Computed properties of NbInSn (Cmcm)

This crystal was derived from ZrInSn (Cmcm) by replacing Zr by Nb.

The DFT code relaxed the cell in r2SCAN, with the DFT code's soft PAW datasets, plane waves to 500 eV, Gaussian smearing of 0.1 eV. A copy was also relaxed with the hybrid HSE06, PBEsol and the hybrid HSE12s.

Computing times, on virtual CPUs of a shared Intel Xeon server
Method | k-points | One run
r2SCAN | 9×9×9 | 3.9 min on 1 CPU
PBEsol | 9×9×9 | 2.1 min on 1 CPU
r2SCAN+SOC | 9×9×9 | 2.2 min on 4 CPUs
HSE06 | 7×7×7 | 2.2 min on 6 CPUs
HSE12s | 7×7×7 | 2.3 min on 6 CPUs
PBEsol+DMFT (w2dynamics) | 10×8×10 | not given
One run is the wall time to compute the 6-atom cell from scratch, at fixed geometry with those k-points, plus any analysis of its bands, orbitals and charges, which differs between methods. DMFT's k-points and times are for primitive cells, which can have fewer atoms, and one run covers its bands and all the iterations of its loop.

HSE06 tends to make a metal's bands too wide and its moments too large, so a GGA is often nearer to measurement. HSE12s tends to make a metal's bands too wide and its moments too large, so a GGA is often nearer to measurement. HSE12s is a refit of the screened hybrid HSE06, with more exact exchange of half the range. The density of states is a broadened average over interpolated bands, and can be 20% or more from the value at the Fermi level itself.

The crystal is orthorhombic (Cmcm). Its primitive cell in POSCAR format:
NbInSn
1.0
1.9943 -7.6362 0
1.9943 7.6362 0
0 0 4.0959
Nb In Sn
2 2 2
Direct
0.9025 0.0975 0.75
0.0975 0.9025 0.25
0.251 0.749 0.75
0.749 0.251 0.25
0.5696 0.4304 0.75
0.4304 0.5696 0.25

At 0 K, r2SCAN finds no imaginary vibration at the zone centre.

Property | Method and value
Formation energy (eV/atom) | r2SCAN gives −0.017, HSE06 gives −0.035, PBEsol gives −0.041
Volume per atom (Å³) | r2SCAN gives 20.79, HSE06 gives 20.56, PBEsol gives 20.29, HSE12s gives 20.51
Bulk modulus (GPa) | PBEsol gives 116
Density of states at E_F (states/eV per atom) | r2SCAN gives 0.34, HSE06 gives 0.24, PBEsol gives 0.38, HSE12s gives 0.25
Shear modulus (GPa) | PBEsol gives 64
Debye temperature from elasticity (K) | PBEsol gives 326
Highest phonon at Γ (cm⁻¹) | r2SCAN gives 217, PBEsol gives 220

It has no band gap in r2SCAN, and the states at the Fermi level are mainly Nb d. It has none in HSE06 or HSE12s either. The machine-learned potential SevenNet-0 has no result, as it relaxes the crystal to another structure. Dynamical mean-field theory (PBEsol+DMFT in w2dynamics; U = 3 eV and J = 0.48 eV on Nb d) describes the paramagnet at 600 K. Such results depend on U and J. The paramagnet is a Fermi liquid. It has a mass enhancement of 1.1 and no large unscreened d moment.